Relaxed structures: Sn3GeSe4

In Sn3GeSe4, one Ge atom in 4 was replaced by Al, Cu or In. All runs used one cell of 32 atoms, in which the atoms and the lattice relaxed.

Sn3GeSe4 (Pm), relaxed in rVV10:
{"group": "Pm", "cell": {"a": 4.579, "b": 4.166, "c": 11.677, "beta": 90.21}, "sites": [["Ge", "1b", 0.7604, 0.5, 0.2417], ["Se", "1a", 0.3923, 0, 0.2547], ["Se", "1a", 0.9238, 0, 0.7589], ["Se", "1b", 0.4274, 0.5, 0.9733], ["Se", "1b", 0.8633, 0.5, 0.4613], ["Sn", "1a", 0.0137, 0, 0.0014], ["Sn", "1a", 0.2751, 0, 0.4925], ["Sn", "1b", 0.5091, 0.5, 0.7363]]}

Al substituting for Ge in Sn3GeSe4 (Pm), 1 in 4, relaxed in rVV10:
32
Lattice="8.9607 0 -0.5805 4.4803 -8.33 -0.2903 -3.6545 0 -11.7312" pbc="T T T"
Sn 4.801 -8.326 -12.188
Sn 4.801 -4.169 -12.188
Sn 4.817 -0.035 -12.159
Se 2.678 -6.248 -11.894
Sn 0.337 -4.13 -11.869
Se 2.676 -2.089 -11.887
Se -1.804 -2.076 -11.597
Se 9.534 -8.296 -9.582
Se 5.172 -8.299 -9.298
Se 5.172 -4.196 -9.298
Sn 7.072 -2.063 -9.309
Sn 2.564 -6.248 -9.045
Se 0.573 -4.199 -9.002
Sn 2.592 -2.102 -9.018
Sn 7.044 -6.248 -8.801
Sn 3.775 -8.314 -6.26
Sn 3.775 -4.181 -6.26
Sn 8.325 -4.138 -6.339
Se 5.728 -6.248 -5.989
Se 5.764 -2.106 -6.007
Sn 3.845 -0.027 -6.049
Se 10.215 -6.248 -5.807
Se 1.284 -2.059 -5.717
Al 11.326 -6.248 -3.606
Se 7.946 -4.095 -3.517
Ge 6.262 -6.248 -3.367
Ge 6.241 -2.05 -3.41
Se 3.671 -4.149 -3.316
Se 3.465 -0.07 -3.226
Ge 1.76 -2.115 -3.119
Se -0.809 -0.016 -3.026
Se 10.759 -6.248 -1.215

Cu substituting for Ge in Sn3GeSe4 (Pm), 1 in 4, relaxed in rVV10:
32
Lattice="9.1748 0 -0.0373 4.5874 -8.3016 -0.0187 -4.4608 0 -11.6384" pbc="T T T"
Se 7.24 -6.226 -11.415
Se 2.667 -2.081 -11.357
Se 2.654 -6.226 -11.349
Se -1.921 -2.07 -11.339
Se 4.978 -8.301 -8.856
Se 9.556 -8.295 -8.865
Se 4.978 -4.152 -8.856
Se 0.381 -4.158 -8.828
Sn 2.288 -6.226 -8.556
Sn 6.891 -6.226 -8.622
Sn 2.287 -2.077 -8.575
Sn 6.874 -2.074 -8.594
Sn 8.01 -8.272 -5.743
Sn 8.01 -4.18 -5.743
Sn 3.417 -4.126 -5.717
Sn -1.17 -0.024 -5.698
Se 5.295 -6.226 -5.417
Se 0.724 -2.099 -5.408
Se 5.311 -2.052 -5.426
Se 9.82 -6.226 -5.284
Cu 11.14 -6.226 -3.258
Se 7.392 -4.145 -2.977
Se 2.805 -0.006 -2.958
Ge 5.717 -6.226 -2.851
Se 2.91 -4.057 -2.924
Se 7.497 -0.094 -2.943
Ge 1.131 -2.068 -2.824
Ge 5.718 -2.083 -2.842
Sn 9.03 -8.294 -0.069
Sn 13.603 -8.3 -0.069
Sn 9.03 -4.158 -0.069
Sn 4.429 -4.153 -0.031

In substituting for Ge in Sn3GeSe4 (Pm), 1 in 4, relaxed in rVV10:
32
Lattice="9.1229 0 0.0275 4.5614 -8.3521 0.0138 -4.5173 0 -11.747" pbc="T T T"
Se 2.607 -6.264 -11.398
Se 7.227 -6.264 -11.401
Se -1.936 -2.097 -11.434
Se 2.625 -2.079 -11.421
Se 4.908 -8.342 -8.894
Se 0.347 -4.159 -8.907
Se 4.908 -4.186 -8.894
Se 4.909 -0.018 -8.893
Sn 2.221 -6.264 -8.601
Sn 6.803 -6.264 -8.63
Sn 2.25 -2.078 -8.642
Sn 6.812 -2.098 -8.628
Sn 7.917 -8.341 -5.79
Sn 7.917 -4.187 -5.79
Sn 3.318 -4.164 -5.709
Sn -1.243 -0.012 -5.723
Se 9.782 -6.264 -5.522
Se 5.205 -6.264 -5.377
Se 0.676 -2.09 -5.442
Se 5.238 -2.086 -5.428
Se 7.398 -8.309 -2.978
Se 7.398 -4.219 -2.978
Se 2.864 -4.032 -2.94
Ge 1.137 -2.038 -2.862
Se 7.425 -0.144 -2.926
Ge 5.685 -6.264 -2.814
Ge 5.698 -2.138 -2.848
In 10.163 -6.264 -2.688
Sn 9.026 -8.348 0.02
Sn 4.509 -4.169 0.007
Sn 9.026 -4.18 0.02
Sn 9.07 -0.007 0.021
